Relaxed structures: Na4HgP2

In Na4HgP2, every P atom was replaced by As or Sb. Each began in the structure of Na4HgP2, and the atoms and the lattice relaxed within its symmetry.

Na4HgP2 (R-3m), relaxed in WC (SIESTA):
{"group": "R-3m", "cell": {"a": 4.977, "c": 25.382}, "sites": [["Hg", "3a", 0, 0, 0], ["Na", "6c", 0, 0, 0.208], ["Na", "6c", 0, 0, 0.4004], ["P", "6c", 0, 0, 0.0942]]}

Na4HgAs2 (R-3m), relaxed in PBEsol (our DFT code):
{"group": "R-3m", "cell": {"a": 5.089, "c": 26.133}, "sites": [["As", "6c", 0, 0, 0.0948], ["Hg", "3a", 0, 0, 0], ["Na", "6c", 0, 0, 0.2082], ["Na", "6c", 0, 0, 0.4015]]}

Na4HgAs2 (R-3m), relaxed in LDA (GPAW):
{"group": "R-3m", "cell": {"a": 4.993, "c": 25.763}, "sites": [["As", "6c", 0, 0, 0.0954], ["Hg", "3a", 0, 0, 0], ["Na", "6c", 0, 0, 0.208], ["Na", "6c", 0, 0, 0.4012]]}

Na4HgAs2 (R-3m), relaxed in WC (SIESTA):
{"group": "R-3m", "cell": {"a": 5.087, "c": 26.116}, "sites": [["As", "6c", 0, 0, 0.0955], ["Hg", "3a", 0, 0, 0], ["Na", "6c", 0, 0, 0.2085], ["Na", "6c", 0, 0, 0.4004]]}

Na4HgSb2 (R-3m), relaxed in LDA (GPAW):
{"group": "R-3m", "cell": {"a": 5.268, "c": 27.356}, "sites": [["Hg", "3a", 0, 0, 0], ["Na", "6c", 0, 0, 0.2094], ["Na", "6c", 0, 0, 0.4], ["Sb", "6c", 0, 0, 0.0958]]}

Na4HgSb2 (R-3m), relaxed in WC (SIESTA):
{"group": "R-3m", "cell": {"a": 5.377, "c": 27.714}, "sites": [["Hg", "3a", 0, 0, 0], ["Na", "6c", 0, 0, 0.2102], ["Na", "6c", 0, 0, 0.4001], ["Sb", "6c", 0, 0, 0.0961]]}

Na4HgAs2 (R-3m), held on the lattice of Na4HgP2, relaxed in r2SCAN (our DFT code):
{"group": "R-3m", "cell": {"a": 4.978, "c": 25.538}, "sites": [["As", "6c", 0, 0, 0.0962], ["Hg", "3a", 0, 0, 0], ["Na", "6c", 0, 0, 0.2081], ["Na", "6c", 0, 0, 0.401]]}

Na4HgAs2 (R-3m), held on the lattice of Na4HgP2, relaxed in PBEsol (our DFT code):
{"group": "R-3m", "cell": {"a": 4.974, "c": 25.378}, "sites": [["As", "6c", 0, 0, 0.0965], ["Hg", "3a", 0, 0, 0], ["Na", "6c", 0, 0, 0.2091], ["Na", "6c", 0, 0, 0.4005]]}

Na4HgAs2 (R-3m), held on the lattice of Na4HgP2, relaxed in LDA (GPAW):
{"group": "R-3m", "cell": {"a": 4.884, "c": 25.073}, "sites": [["As", "6c", 0, 0, 0.097], ["Hg", "3a", 0, 0, 0], ["Na", "6c", 0, 0, 0.2089], ["Na", "6c", 0, 0, 0.4001]]}

Na4HgAs2 (R-3m), held on the lattice of Na4HgP2, relaxed in WC (SIESTA):
{"group": "R-3m", "cell": {"a": 4.977, "c": 25.386}, "sites": [["As", "6c", 0, 0, 0.0973], ["Hg", "3a", 0, 0, 0], ["Na", "6c", 0, 0, 0.2098], ["Na", "6c", 0, 0, 0.3992]]}
